Relaxed structures: Mo6SbS8

In Mo6SbS8, every S atom was replaced by Se or Te. Each began in the structure of Mo6SbS8, and the atoms and the lattice relaxed within its symmetry.

Mo6SbSe8 (R-3), held on the lattice of Mo6SbS8, relaxed in PBEsol (VASP):
{"group": "R-3", "cell": {"a": 9.079, "c": 11.165}, "sites": [["Mo", "18f", 0.0211, 0.1789, 0.4004], ["Sb", "3a", 0, 0, 0], ["Se", "6c", 0, 0, 0.2317], ["Se", "18f", 0.0143, 0.6311, 0.7509]]}
